Computed properties of LaPt2Mg2 (P4/mmm)

This crystal was built from LaPt2Zn2 (P4/mmm) by replacing Zn by Mg.

We optimised the atoms and lattice with plane-wave r2SCAN in our DFT code, keeping the symmetry. For comparison we relaxed it with the hybrid HSE06 (our DFT code).

Computing times, on virtual CPUs of a shared AMD EPYC server
Method | k-points | One run
r2SCAN (our DFT code) | 9×9×7 | 31 s on 1 CPU
MS2 (GPAW) | 9×9×7 | not given
HISS (our DFT code) | 7×7×6 | 35 s on 4 CPUs
HSE06 (our DFT code) | 7×7×6 | 37 s on 4 CPUs
One run is the wall time to compute the 5-atom cell from scratch, at fixed geometry with those k-points, plus any analysis of its bands, orbitals and charges, which differs between methods.

The plasma energy is the unscreened one, from the bands' slopes on the Fermi surface, which was sampled on a fine grid of its own, and not on the k-mesh. It is not the plasmon's energy, which is shifted by transitions between bands. Among metals that have been measured, Drude fits to optical data mostly come within 10% of such values for simple and noble metals. They are up to about 40% lower for transition metals and their compounds, and lower still for strongly correlated ones. The mean over directions is a root mean square. Spin-orbit coupling can matter with Pt: in tests on metals with 5d elements, it lowered the plasma energy by 5% typically and 17% at most. The resistivity is only the part that phonons cause in a perfect, ordered crystal, by the Boltzmann equation with harmonic phonons and no thermal expansion. In tests, half of 74 compounds measured 1.1 to 2 times r2SCAN's value, or 1.2 to 2.1 times PBEsol's, in part from their defects. A quarter measured more, carbides often several times as much, and a few about a third less than was computed. Spin-orbit coupling is left out, and can matter with Pt: in tests with Ta, W, Re, Ir and Pt, leaving it out put the resistivity 4 to 36% low. The mean over directions is the inverse of the mean conductivity, and is near a polycrystal's value. HSE06 tends to make a metal's bands too wide and its moments too large, so a GGA is often nearer to measurement.

Tetragonal, P4/mmm (No. 123), with a = 4.250 Å, c = 5.882 Å
Mg 2e (0, 1/2, 1/2)
La 1a (0, 0, 0)
Pt 2h (1/2, 1/2, 0.227)

Property | Method and value
Formation energy (eV/atom) | r2SCAN gives −0.920, HSE06 gives −0.963
Volume per atom (Å³) | r2SCAN gives 21.25, HSE06 gives 21.25
Resistivity from phonons at 300 K (mean over directions), in μΩ cm | r2SCAN gives 17.5
Drude plasma energy (mean over directions), in eV | r2SCAN gives 4.63

It has no band gap in r2SCAN. It has none in HISS or HSE06 either.

At 0 K, r2SCAN finds no imaginary vibration in a supercell of 90 atoms.